Relaxed structures from a DFT study of interstitial Ru in Y2O3 (Ia-3)

They can include metastable forms and reference structures, such as a clean host or a free molecule. Learned potentials proposed many of the starting structures, and made any amorphous part.

A periodic cell (O48RuY32, charge +5, atomic moments summing to 2.8 μB), relaxed in r2SCAN:
81
Lattice="0 0 -10.6087 0 10.6087 0 10.6087 0 0" pbc="T T T"
O 3.818 1.386 -9.582
O 6.779 3.952 -9.638
O 1.505 6.671 -9.547
O 4.199 9.1 -9.275
O 8.791 9.145 -9.31
O 9.547 1.49 -9.243
O 1.06 3.793 -9.23
O 3.942 4.302 -9.155
O 6.619 7.114 -9.155
O 1.353 9.627 -9.151
O 6.652 1.111 -9.112
O 9.158 6.608 -8.806
Y 5.247 2.673 -8.319
Y 0.309 7.97 -8.244
Y 2.991 0.049 -7.984
Y 7.688 4.998 -7.983
Ru 7.966 7.951 -7.964
Y 8.244 0.294 -7.943
Y 2.333 5.244 -7.944
Y 5.014 7.932 -7.682
Y 0.076 2.619 -7.608
O 6.773 9.294 -7.122
O 1.381 0.99 -6.772
O 9.279 4.18 -6.814
O 3.972 6.274 -6.776
O 9.312 8.786 -6.773
O 4.262 1.499 -6.697
O 6.384 3.802 -6.684
O 1.127 6.802 -6.652
O 7.142 6.756 -6.618
O 3.817 9.231 -6.38
O 9.153 1.34 -6.288
O 1.505 3.906 -6.345
Y 5.227 0.039 -5.272
Y 2.654 2.304 -5.304
Y 7.986 2.976 -5.255
Y 5.276 5.21 -5.265
Y 0.03 5.279 -5.291
Y 0.054 0.034 -5.225
Y 2.689 7.595 -5.246
Y 7.948 8.232 -5.011
O 6.774 1.365 -4.315
O 3.837 3.914 -4.28
O 1.513 9.217 -4.261
O 9.117 6.639 -4.192
O 6.29 9.136 -3.966
O 1.039 1.471 -3.927
O 9.585 3.804 -3.918
O 4.318 6.758 -3.941
O 3.93 1.024 -3.833
O 6.7 4.247 -3.805
O 1.403 6.332 -3.816
O 9.246 9.534 -3.815
Y 5.308 2.638 -3.002
Y 0.066 7.931 -2.988
Y 2.319 -0.001 -2.651
Y 7.61 0.059 -2.685
Y 3.005 5.293 -2.666
Y 8.321 5.232 -2.633
Y 0.015 2.655 -2.316
Y 5.257 7.969 -2.33
O 9.232 1.045 -1.512
O 1.393 4.268 -1.485
O 6.686 6.366 -1.503
O 3.921 9.569 -1.502
O 6.347 1.489 -1.4
O 4.283 3.821 -1.391
O 9.641 6.763 -1.352
O 1.006 9.143 -1.377
O 3.81 6.684 -1.056
O 6.814 9.261 -1.127
O 1.486 1.378 -1.037
O 9.158 3.927 -1.002
Y 7.984 7.669 -0.307
Y 0.048 0.081 -0.052
Y 7.945 2.316 -0.063
Y 5.269 5.258 -0.093
Y 2.636 8.306 -0.071
Y 5.294 0.014 -0.028
Y 2.67 2.989 -0.013
Y 0.096 5.254 -0.046

A periodic cell (O48RuY32, charge -1, atomic moments summing to 1 μB), relaxed in r2SCAN:
81
Lattice="0 0 -10.6087 0 10.6087 0 10.6087 0 0" pbc="T T T"
Y 5.307 0.039 -10.578
Y 2.645 3.022 -10.586
Y 0.001 5.343 -10.571
Y 5.309 5.335 -10.585
Y 2.691 8.305 -10.559
Y 10.6 10.581 -10.568
Y 7.951 2.378 -10.54
O 3.81 1.416 -9.533
O 6.78 3.977 -9.519
O 1.509 6.696 -9.528
O 9.108 9.243 -9.52
O 9.556 1.514 -9.172
O 1.04 3.837 -9.207
O 6.348 6.831 -9.215
O 4.287 9.161 -9.19
O 6.673 1.087 -9.079
O 3.926 4.294 -9.087
O 9.228 6.373 -9.084
O 1.395 9.568 -9.064
Y 5.3 2.683 -8.267
Y 0.004 7.975 -8.279
Y 3.005 0.027 -7.937
Y 8.288 0.022 -7.944
Y 2.306 5.325 -7.928
Y 7.61 5.328 -7.93
Y 10.604 2.683 -7.602
Y 5.292 7.971 -7.594
O 1.392 1.095 -6.805
O 9.228 4.284 -6.777
O 3.919 6.361 -6.769
O 6.666 9.571 -6.795
O 4.278 1.504 -6.669
O 1.04 6.826 -6.657
O 9.55 9.133 -6.72
O 6.354 3.822 -6.645
O 9.104 1.41 -6.364
O 1.499 3.957 -6.33
O 6.771 6.678 -6.344
O 3.799 9.245 -6.33
Y 10.594 0.048 -5.357
Y 5.302 0.012 -5.289
Y 2.675 2.343 -5.297
Y 7.976 2.988 -5.253
Y 5.304 5.315 -5.279
Y 10.606 5.328 -5.291
Y 2.641 7.635 -5.272
Y 7.946 8.283 -5.335
O 6.75 1.407 -4.272
O 9.093 6.656 -4.258
O 1.496 9.253 -4.251
O 3.818 3.951 -4.237
O 9.212 9.399 -3.994
O 1.135 1.595 -3.917
O 9.562 3.877 -3.907
O 4.264 6.819 -3.903
O 6.333 9.115 -3.919
O 3.947 1.058 -3.799
O 6.676 4.276 -3.781
O 1.391 6.335 -3.801
Y 5.302 2.667 -2.978
Y 10.597 7.922 -2.938
Ru 10.101 0.054 -2.667
Y 2.342 0.016 -2.623
Y 7.557 0.019 -2.629
Y 3.013 5.331 -2.627
Y 8.283 5.332 -2.63
Y 0.001 2.768 -2.306
Y 5.304 7.987 -2.279
O 6.677 6.376 -1.474
O 3.961 9.596 -1.453
O 4.265 3.835 -1.352
O 1.397 4.334 -1.445
O 9.227 1.274 -1.291
O 6.34 1.54 -1.342
O 9.557 6.789 -1.346
O 1.17 9.031 -1.321
O 1.516 1.407 -1.005
O 9.101 4.012 -0.996
O 3.828 6.7 -1.017
O 6.756 9.248 -0.988
Y 7.97 7.664 0

A periodic cell (O48RuY32, charge -1, atomic moments summing to 1 μB), relaxed in r2SCAN:
81
Lattice="0 0 -10.6087 0 10.6087 0 10.6087 0 0" pbc="T T T"
Y 7.974 2.266 -10.558
Y 0.07 5.316 -10.574
Y 7.967 7.631 -10.558
Y 5.264 5.334 -10.516
O 3.822 1.363 -9.574
O 6.821 3.941 -9.571
O 1.534 6.695 -9.566
O 9.134 9.234 -9.569
O 9.604 1.458 -9.228
O 1.094 3.806 -9.237
O 6.37 6.818 -9.179
O 4.267 9.119 -9.246
O 6.687 1.037 -9.124
O 3.936 4.231 -9.088
O 9.264 6.366 -9.097
O 1.394 9.567 -9.125
Y 5.324 2.647 -8.304
Y 0.022 7.966 -8.252
Y 3.006 0 -7.961
Y 8.331 0.029 -7.958
Y 2.347 5.309 -7.952
Y 7.657 5.311 -7.899
Y 0.05 2.626 -7.64
Y 5.306 7.991 -7.608
O 9.309 4.184 -6.89
O 1.408 1.026 -6.782
O 3.953 6.375 -6.816
O 6.657 9.653 -6.828
O 4.253 1.515 -6.693
O 6.338 3.792 -6.71
O 1.148 6.784 -6.726
O 9.605 9.246 -6.748
O 1.558 3.906 -6.384
O 6.785 6.777 -6.381
O 9.138 1.397 -6.344
O 3.804 9.252 -6.341
Y 0.008 0.024 -5.298
Y 5.287 0.049 -5.305
Y 2.665 2.314 -5.299
Y 7.977 3.022 -5.308
Y 0.074 5.272 -5.32
Y 5.317 5.338 -5.3
Y 2.658 7.616 -5.302
Y 7.929 8.471 -5.32
O 9.569 7.1 -4.942
Ru 7.978 5.803 -4.662
O 6.788 1.412 -4.264
O 1.482 9.221 -4.268
O 3.803 3.931 -4.242
O 1.065 1.5 -3.914
O 4.242 6.812 -3.919
O 6.293 9.235 -3.906
O 3.917 1.054 -3.8
O 9.578 3.804 -3.845
O 6.657 4.245 -3.789
O 1.402 6.325 -3.785
O 9.217 9.64 -3.785
Y 10.561 7.915 -3.068
Y 5.291 2.662 -3
Y 2.308 10.579 -2.662
Y 7.599 0.042 -2.644
Y 3.018 5.316 -2.635
Y 0.031 2.643 -2.275
Y 8.156 5.136 -2.258
Y 5.375 7.927 -2.346
O 9.238 1.037 -1.474
O 1.419 4.255 -1.479
O 3.95 9.554 -1.517
O 6.349 1.52 -1.367
O 9.535 6.737 -1.392
O 1.034 9.082 -1.409
O 4.292 3.825 -1.349
O 6.63 6.354 -1.322
O 1.525 1.35 -1.036
O 3.821 6.694 -1.032
O 6.82 9.236 -1.036
O 9.257 3.821 -0.848
Y 2.681 2.983 -0.003
Y 2.66 8.308 -0.025
Y 0.01 10.574 -0.021
Y 5.307 10.602 -0.016

A periodic cell (O96RuY64, charge +2), relaxed in r2SCAN:
161
Lattice="-10.6087 -10.6087 0 -10.6087 0 -10.6087 0 -10.6087 -10.6087" pbc="T T T"
O -12.195 -12.035 -20.018
O -14.714 -14.327 -19.792
O -17.278 -16.93 -19.728
Y -13.573 -16.072 -18.57
Ru -13.261 -13.261 -18.565
Y -12.949 -10.451 -18.56
Y -16.072 -13.266 -18.254
Y -10.594 -7.945 -18.213
O -14.488 -11.809 -17.499
O -17.298 -14.895 -17.394
O -9.244 -9.593 -17.403
O -16.967 -19.717 -17.297
O -14.858 -17.418 -17.288
O -11.809 -12.195 -17.339
O -14.327 -14.488 -17.113
O -19.73 -17.3 -16.954
O -12.09 -9.225 -16.931
Y -13.245 -18.243 -15.891
Y -15.916 -15.932 -15.912
Y -18.578 -13.613 -15.898
Y -10.608 -10.607 -15.895
Y -7.961 -8.305 -15.919
Y -13.266 -12.949 -15.755
O -14.432 -19.833 -14.876
O -17.393 -17.277 -14.9
O -9.127 -11.99 -14.881
O -14.425 -9.244 -14.896
O -12.103 -14.56 -14.84
O -11.645 -17.418 -14.528
O -16.93 -14.424 -14.548
O -14.895 -12.091 -14.529
O -9.596 -9.13 -14.549
O -11.65 -6.792 -14.527
O -14.533 -16.946 -14.431
O -19.832 -14.872 -14.426
O -9.224 -14.878 -14.408
O -11.984 -11.665 -14.408
O -6.697 -9.553 -14.426
Y -15.921 -18.561 -13.613
Y -10.587 -13.278 -13.584
Y -18.218 -15.908 -13.265
Y -8.309 -10.601 -13.265
Y -2.998 -10.59 -13.285
Y -12.91 -5.32 -13.273
Y -12.916 -15.932 -13.237
Y -13.613 -10.594 -13.249
Y -10.601 -18.57 -12.909
Y -15.92 -13.261 -12.903
Y -5.327 -13.245 -12.938
Y -10.615 -7.952 -12.914
O -11.99 -20.185 -12.09
O -9.217 -16.97 -12.096
O -14.535 -14.868 -12.107
O -17.3 -11.65 -12.096
O -6.69 -11.645 -12.113
O -11.993 -9.555 -12.109
O -9.245 -6.318 -12.088
O -11.645 -14.43 -11.978
O -20.201 -12.098 -11.974
O -9.572 -12.091 -11.994
O -14.872 -9.122 -11.995
O -4.269 -9.104 -11.994
O -6.361 -6.792 -12.001
O -11.627 -3.823 -11.993
O -17.414 -14.53 -11.663
O -14.421 -11.985 -11.657
O -3.811 -11.963 -11.682
O -9.122 -9.217 -11.665
O -12.091 -17.299 -11.646
O -6.787 -14.533 -11.641
O -12.098 -6.67 -11.626
Y -13.256 -2.964 -10.767
Y -10.607 -21.199 -10.61
Y -7.953 -18.218 -10.603
Y -15.914 -15.906 -10.613
Y -10.605 -15.914 -10.602
Y -13.258 -13.604 -10.605
Y -18.554 -12.91 -10.624
Y -7.981 -12.916 -10.628
Y -15.909 -10.613 -10.605
Y -10.616 -10.605 -10.609
Y -5.321 -10.593 -10.625
Y -13.261 -8.315 -10.616
Y -2.669 -8.28 -10.631
Y -7.961 -7.605 -10.617
Y -10.591 -5.306 -10.611
O -9.111 -14.535 -9.563
O -12.105 -11.983 -9.567
O -17.401 -9.223 -9.568
O -6.809 -9.224 -9.573
O -14.432 -6.689 -9.591
O -3.821 -6.674 -9.572
O -9.104 -3.93 -9.553
O -6.378 -12.103 -9.255
O -9.555 -17.414 -9.225
O -14.872 -14.418 -9.235
O -16.962 -12.102 -9.233
O -11.655 -9.111 -9.23
O -1.056 -9.104 -9.234
O -9.577 -6.787 -9.228
O -11.983 -14.872 -9.113
O -9.24 -11.645 -9.125
O -14.537 -9.561 -9.116
O -3.951 -9.536 -9.115
O -6.69 -6.342 -9.127
O -9.224 -1.019 -9.127
O -12.035 -4.105 -9.023
Y -10.613 -13.258 -8.299
Y -15.929 -7.969 -8.308
Y -5.324 -7.933 -8.302
Y -10.451 -2.647 -8.268
Y -8.315 -15.92 -7.956
Y -18.208 -10.602 -7.957
Y -12.919 -10.613 -7.954
Y -7.634 -10.587 -7.973
Y -2.995 -5.301 -7.96
Y -8.28 -5.327 -7.94
Y -10.59 -7.981 -7.611
Y -5.301 -2.656 -7.614
O -14.539 -11.651 -6.8
O -9.224 -9.572 -6.786
O -11.962 -6.378 -6.798
O -1.376 -6.353 -6.797
O -6.674 -4.268 -6.788
O -9.561 -14.421 -6.68
O -11.651 -12.105 -6.678
O -6.337 -9.127 -6.685
O -4.259 -6.803 -6.683
O -9.536 -3.811 -6.657
O -6.81 -11.984 -6.361
O -6.803 -1.379 -6.35
O -12.093 -9.24 -6.34
O -9.104 -6.69 -6.34
O -3.809 -3.931 -6.346
Y -10.613 -15.909 -5.308
Y -13.265 -12.919 -5.308
Y -10.609 -10.616 -5.3
Y -5.323 -10.608 -5.302
Y -7.953 -8.309 -5.296
Y -2.652 -7.599 -5.297
Y -10.593 -5.321 -5.288
Y -5.298 -5.309 -5.304
Y -7.933 -2.998 -5.285
Y -5.309 0 -5.311
O -9.108 -11.993 -4.251
O -1.493 -3.929 -4.256
O -6.792 -6.697 -4.248
O -9.553 -9.122 -3.912
O -6.341 -3.823 -3.919
O -4.269 -1.484 -3.935
O -11.987 -11.655 -3.806
O -6.669 -9.596 -3.825
O -3.921 -6.359 -3.804
Y -10.602 -13.262 -3.01
Y -5.299 -7.962 -2.999
Y -8.305 -10.615 -2.648
Y -7.605 -5.312 -2.648
O -3.93 -4.249 -1.505
O -6.318 -6.784 -1.364
O -9.13 -9.245 -1.013
Y -5.306 -5.307 -0.018

A periodic cell (O96RuY64, charge +4, atomic moments summing to 1.9 μB), relaxed in r2SCAN:
161
Lattice="-10.6087 -10.6087 0 -10.6087 0 -10.6087 0 -10.6087 -10.6087" pbc="T T T"
O -12.455 -12.069 -19.92
O -14.64 -14.239 -19.778
O -17.275 -16.922 -19.744
Ru -13.261 -13.261 -18.565
Y -12.973 -10.337 -18.508
Y -16.128 -13.255 -18.281
Y -10.572 -7.93 -18.201
O -14.454 -11.868 -17.595
O -17.246 -14.907 -17.401
O -11.881 -12.283 -17.352
O -9.246 -9.6 -17.387
O -16.967 -19.714 -17.301
O -14.853 -17.394 -17.305
O -14.066 -14.453 -17.21
O -19.712 -17.3 -16.953
O -12.069 -9.218 -16.891
Y -13.24 -18.253 -15.888
Y -15.953 -15.992 -15.876
Y -18.57 -13.616 -15.888
Y -10.573 -10.579 -15.851
Y -7.951 -8.313 -15.914
Y -13.262 -12.928 -15.65
O -14.426 -19.832 -14.874
O -17.391 -17.289 -14.89
O -9.123 -11.988 -14.871
O -14.435 -9.245 -14.911
O -12.116 -14.551 -14.824
O -16.91 -14.442 -14.553
O -11.652 -17.406 -14.538
O -14.921 -12.081 -14.538
O -9.584 -9.131 -14.538
O -11.64 -6.795 -14.521
O -14.536 -16.954 -14.434
O -19.818 -14.871 -14.421
O -9.233 -14.879 -14.421
O -11.979 -11.658 -14.403
O -6.69 -9.556 -14.42
Y -15.914 -18.58 -13.595
Y -10.572 -13.286 -13.567
Y -18.213 -15.91 -13.253
Y -2.987 -10.591 -13.298
Y -12.895 -5.34 -13.286
Y -12.926 -15.931 -13.224
Y -13.627 -10.574 -13.235
Y -8.293 -10.604 -13.249
Y -5.341 -13.236 -12.955
Y -10.607 -18.551 -12.927
Y -15.93 -13.265 -12.892
Y -10.61 -7.963 -12.907
O -11.986 -20.176 -12.087
O -9.223 -16.966 -12.101
O -14.542 -14.863 -12.107
O -17.313 -11.652 -12.1
O -6.679 -11.643 -12.1
O -11.996 -9.558 -12.115
O -9.236 -6.326 -12.088
O -11.646 -14.431 -11.975
O -20.221 -12.081 -11.968
O -9.565 -12.095 -11.991
O -14.882 -9.118 -12
O -4.261 -9.116 -11.983
O -6.355 -6.796 -11.997
O -11.601 -3.833 -11.984
O -17.426 -14.527 -11.658
O -6.79 -14.534 -11.651
O -14.43 -11.98 -11.664
O -3.797 -11.971 -11.698
O -9.118 -9.221 -11.66
O -12.096 -17.299 -11.648
O -12.087 -6.668 -11.611
Y -13.259 -2.986 -10.872
Y -7.962 -18.209 -10.607
Y -15.911 -15.905 -10.607
Y -10.61 -15.91 -10.599
Y -13.257 -13.597 -10.602
Y -18.561 -12.906 -10.633
Y -7.99 -12.923 -10.629
Y -15.922 -10.614 -10.606
Y -10.615 -10.61 -10.605
Y -5.311 -10.594 -10.622
Y -13.261 -8.33 -10.626
Y -2.673 -8.269 -10.634
Y -7.945 -7.62 -10.614
Y -10.546 -5.338 -10.638
O -9.107 -14.54 -9.56
O -12.102 -11.981 -9.565
O -17.418 -9.222 -9.569
O -6.796 -9.231 -9.573
O -14.452 -6.696 -9.631
O -3.821 -6.672 -9.571
O -9.121 -3.927 -9.543
O -6.379 -12.112 -9.258
O -9.555 -17.417 -9.221
O -14.87 -14.415 -9.236
O -16.989 -12.1 -9.236
O -11.661 -9.111 -9.235
O -1.06 -9.128 -9.217
O -9.568 -6.791 -9.232
O -11.98 -14.868 -9.111
O -9.236 -11.646 -9.126
O -14.547 -9.557 -9.121
O -3.954 -9.519 -9.09
O -6.692 -6.342 -9.125
O -9.276 -1.007 -9.12
O -12.067 -4.045 -8.926
Y -10.61 -13.257 -8.293
Y -15.95 -7.983 -8.321
Y -5.33 -7.915 -8.292
Y -10.394 -2.658 -8.24
Y -8.308 -15.921 -7.962
Y -18.214 -10.601 -7.951
Y -12.925 -10.616 -7.953
Y -7.643 -10.576 -7.978
Y -13.549 -5.576 -8.014
Y -2.988 -5.297 -7.959
Y -8.27 -5.338 -7.935
Y -10.584 -7.998 -7.621
Y -5.303 -2.656 -7.62
O -14.542 -11.655 -6.802
O -9.221 -9.572 -6.788
O -11.959 -6.394 -6.823
O -1.366 -6.356 -6.791
O -6.677 -4.268 -6.787
O -9.532 -14.422 -6.677
O -11.652 -12.108 -6.677
O -6.345 -9.123 -6.681
O -4.252 -6.802 -6.678
O -9.534 -3.802 -6.655
O -6.792 -11.986 -6.37
O -6.806 -1.373 -6.353
O -12.092 -9.242 -6.342
O -9.117 -6.682 -6.34
O -3.811 -3.932 -6.347
Y -10.6 -15.908 -5.306
Y -13.265 -12.925 -5.311
Y -15.912 -10.612 -5.314
Y -10.611 -10.618 -5.306
Y -5.367 -10.575 -5.274
Y -7.968 -8.294 -5.299
Y -2.652 -7.584 -5.287
Y -10.602 -5.319 -5.29
Y -5.298 -5.303 -5.307
Y -7.923 -2.991 -5.284
O -9.096 -11.996 -4.255
O -6.795 -6.693 -4.252
O -1.482 -3.933 -4.248
O -9.558 -9.117 -3.916
O -6.348 -3.819 -3.922
O -4.267 -1.482 -3.938
O -11.98 -11.659 -3.806
O -6.677 -9.587 -3.825
O -3.917 -6.356 -3.797
Y -10.592 -13.258 -3.02
Y -5.303 -7.95 -3.006
Y -8.308 -10.612 -2.659
Y -7.62 -5.309 -2.664
O -3.934 -4.255 -1.51
O -6.329 -6.783 -1.374
O -9.13 -9.233 -1.022
Y -5.34 -5.334 -0.062
Y -10.568 -10.53 -0.037

A periodic cell (O96RuY64, atomic moments summing to 2 μB), relaxed in r2SCAN:
161
Lattice="-10.6087 -10.6087 0 -10.6087 0 -10.6087 0 -10.6087 -10.6087" pbc="T T T"
O -12.048 -11.987 -20.192
O -14.886 -14.472 -19.838
O -17.293 -16.958 -19.724
Y -13.604 -16.003 -18.558
Ru -13.261 -13.261 -18.565
Y -12.917 -10.519 -18.572
Y -16.003 -13.254 -18.222
Y -10.601 -7.943 -18.215
O -17.325 -14.884 -17.393
O -14.534 -11.635 -17.354
O -9.228 -9.564 -17.407
O -16.956 -19.727 -17.291
O -14.877 -17.434 -17.281
O -11.636 -12.049 -17.292
O -19.722 -17.29 -16.953
O -14.473 -14.534 -16.938
O -12.089 -9.197 -16.942
Y -13.259 -18.235 -15.899
Y -15.923 -15.919 -15.911
Y -10.622 -15.9 -15.926
Y -18.578 -13.611 -15.905
Y -10.607 -10.599 -15.907
Y -7.955 -8.304 -15.912
Y -13.254 -12.918 -15.824
O -14.422 -19.842 -14.867
O -17.411 -17.296 -14.865
O -9.11 -11.987 -14.866
O -14.419 -9.228 -14.867
O -12.095 -14.536 -14.839
O -11.649 -17.401 -14.536
O -16.959 -14.419 -14.532
O -14.884 -12.089 -14.502
O -9.561 -9.112 -14.531
O -11.649 -6.799 -14.536
O -14.534 -16.961 -14.414
O -19.84 -14.873 -14.418
O -9.231 -14.872 -14.425
O -11.976 -11.645 -14.392
O -6.681 -9.569 -14.421
Y -15.917 -18.569 -13.602
Y -10.595 -13.263 -13.592
Y -18.218 -15.913 -13.26
Y -12.915 -15.915 -13.253
Y -8.298 -10.606 -13.258
Y -2.998 -10.607 -13.269
Y -12.911 -5.312 -13.274
Y -13.611 -10.601 -13.248
Y -10.605 -18.562 -12.92
Y -15.914 -13.263 -12.908
Y -5.318 -13.258 -12.93
Y -10.608 -7.958 -12.914
O -11.987 -20.169 -12.108
O -9.232 -16.952 -12.101
O -14.532 -14.869 -12.1
O -17.29 -11.649 -12.104
O -6.682 -11.649 -12.097
O -11.987 -9.565 -12.099
O -9.226 -6.352 -12.106
O -11.647 -14.418 -11.978
O -20.172 -12.102 -11.99
O -9.563 -12.099 -11.984
O -14.873 -9.114 -11.986
O -4.264 -9.121 -11.986
O -6.344 -6.796 -11.985
O -11.638 -3.824 -12.02
O -12.099 -17.288 -11.655
O -17.404 -14.535 -11.652
O -6.803 -14.534 -11.656
O -3.818 -11.986 -11.683
O -12.102 -6.685 -11.654
O -14.419 -11.986 -11.641
O -9.117 -9.232 -11.648
Y -13.267 -2.995 -10.698
Y -7.958 -18.218 -10.609
Y -15.912 -15.91 -10.608
Y -10.61 -15.912 -10.606
Y -13.259 -13.604 -10.606
Y -18.552 -12.911 -10.616
Y -7.964 -12.915 -10.61
Y -15.912 -10.61 -10.608
Y -10.612 -10.61 -10.608
Y -5.291 -10.622 -10.595
Y -13.259 -8.309 -10.61
Y -2.654 -8.287 -10.623
Y -7.953 -7.615 -10.612
Y -10.603 -5.306 -10.618
O -9.118 -14.531 -9.565
O -12.103 -11.987 -9.564
O -17.408 -9.231 -9.568
O -6.793 -9.231 -9.568
O -14.433 -6.716 -9.58
O -3.809 -6.673 -9.571
O -9.088 -3.936 -9.572
O -9.565 -17.404 -9.231
O -14.868 -14.418 -9.231
O -16.946 -12.102 -9.232
O -6.378 -12.095 -9.232
O -11.652 -9.117 -9.227
O -1.036 -9.087 -9.241
O -9.561 -6.804 -9.23
O -11.987 -4.278 -9.168
O -11.987 -14.868 -9.114
O -9.239 -11.647 -9.114
O -14.536 -9.576 -9.115
O -3.927 -9.535 -9.123
O -6.679 -6.35 -9.118
O -9.197 -1.029 -9.129
Y -10.611 -13.259 -8.299
Y -15.921 -7.97 -8.307
Y -5.306 -7.949 -8.303
Y -10.519 -2.659 -8.3
Y -8.309 -15.915 -7.959
Y -18.212 -10.607 -7.954
Y -12.918 -10.611 -7.955
Y -7.626 -10.595 -7.959
Y -8.287 -5.318 -7.954
Y -2.995 -5.302 -7.958
Y -10.607 -7.964 -7.61
Y -5.302 -2.654 -7.614
O -14.535 -11.653 -6.799
O -9.234 -9.563 -6.795
O -11.986 -6.378 -6.79
O -1.377 -6.337 -6.798
O -6.674 -4.266 -6.799
O -9.576 -14.419 -6.681
O -11.654 -12.103 -6.682
O -6.352 -9.109 -6.683
O -4.261 -6.795 -6.686
O -9.535 -3.818 -6.682
O -6.825 -11.976 -6.341
O -12.104 -9.239 -6.342
O -9.12 -6.682 -6.345
O -3.81 -3.926 -6.349
O -6.795 -1.381 -6.348
Y -13.263 -12.918 -5.307
Y -15.912 -10.609 -5.307
Y -10.61 -10.612 -5.305
Y -5.31 -10.607 -5.295
Y -7.96 -8.298 -5.301
Y -2.654 -7.604 -5.303
Y -5.301 -5.303 -5.305
Y -0.001 -5.303 -5.305
Y -7.949 -2.998 -5.303
O -9.118 -11.986 -4.261
O -6.796 -6.681 -4.265
O -1.494 -3.927 -4.271
O -9.569 -9.117 -3.928
O -6.35 -3.813 -3.929
O -4.266 -1.495 -3.935
O -11.99 -11.652 -3.813
O -6.687 -9.561 -3.807
O -3.926 -6.348 -3.814
Y -10.607 -13.259 -3.005
Y -5.304 -7.955 -2.999
Y -8.304 -10.608 -2.653
Y -7.615 -5.307 -2.655
O -3.937 -4.268 -1.521
O -6.352 -6.801 -1.382
O -9.111 -9.226 -1.048
Y -10.599 -10.602 -0.002
Y -5.306 -5.314 -0.006
